Relaxed structures: Nb2CS2

The amount of Sb in a sheet of Nb2CS2 was varied, by putting it in place of one S atom in cells of 35, 20 and 10 atoms. In each cell the atoms and the in-plane lattice relaxed.

A sheet of Nb2CS2, relaxed in PBEsol (VASP):
5
Lattice="3.2403 0 0 -1.6202 2.8062 0 0 0 18.6515" pbc="T T F"
S 1.62 0.935 6.505
Nb 0 1.871 8.141
C 0 0 9.326
Nb 1.62 0.935 10.51
S 0 1.871 12.146

Sb substituting for S in a sheet of Nb2CS2, 7.14% Sb, relaxed in PBEsol (VASP):
35
Lattice="6.4769 5.6092 0 -8.0962 2.8046 0 0 0 18.6515" pbc="T T F"
Sb -6.477 3.739 5.998
S -1.58 0.909 6.505
S -3.267 3.728 6.508
S 0.024 3.721 6.508
S 3.196 3.719 6.505
S -1.615 6.574 6.508
S 1.623 6.591 6.505
Nb -1.619 4.674 8.138
Nb -3.214 1.869 8.152
Nb -0.028 1.87 8.197
Nb -4.844 4.698 8.197
Nb 1.607 4.696 8.152
Nb 4.845 4.653 8.152
Nb 0.014 7.455 8.197
C -4.853 2.811 9.326
C -1.606 2.81 9.34
C 1.612 2.805 9.326
C -3.241 5.595 9.34
C -0.011 5.618 9.34
C 3.238 5.609 9.337
C -1.616 8.407 9.326
Nb -1.619 0.921 10.53
Nb -6.477 3.739 10.538
Nb -3.221 3.715 10.535
Nb 3.226 3.746 10.53
Nb 0.012 3.767 10.535
Nb -1.649 6.541 10.535
Nb 1.631 6.551 10.53
S -3.232 1.867 12.164
S 0 1.87 12.153
S -4.857 4.674 12.153
S -1.619 4.674 12.166
S 1.619 4.681 12.164
S 4.852 4.67 12.164
S -0.001 7.478 12.153

Sb substituting for S in a sheet of Nb2CS2, 12.5% Sb, relaxed in PBEsol (VASP):
20
Lattice="6.4742 0 0 -3.2371 5.6068 0 0 0 18.6515" pbc="T T F"
Sb 1.619 0.934 6.018
S 4.856 0.903 6.503
S 0.027 3.754 6.503
S 3.21 3.754 6.503
Nb -0.042 1.893 8.188
Nb 3.279 1.893 8.188
Nb -1.619 4.624 8.188
Nb 1.619 4.672 8.182
C 0.012 0.007 9.333
C 3.225 0.007 9.333
C 1.619 2.789 9.333
C -1.619 2.803 9.361
Nb 1.619 0.934 10.532
Nb 4.856 0.935 10.555
Nb -0.001 3.737 10.555
Nb 3.238 3.737 10.555
S 0.001 1.868 12.174
S 3.236 1.868 12.174
S -1.619 4.674 12.174
S 1.619 4.672 12.161

Sb substituting for S in a sheet of Nb2CS2, 25% Sb, relaxed in PBEsol (VASP):
10
Lattice="-4.8432 2.7962 0 -1.6167 -2.8002 0 0 0 18.6515" pbc="T T F"
Sb -4.861 0.94 5.988
S -1.573 0.908 6.501
Nb -1.663 -0.907 8.235
Nb -3.18 1.836 8.227
C -4.833 2.79 9.347
C -3.243 0.006 9.382
Nb -4.843 0.929 10.57
Nb -1.623 0.937 10.599
S -1.619 -0.932 12.196
S -3.24 1.871 12.212
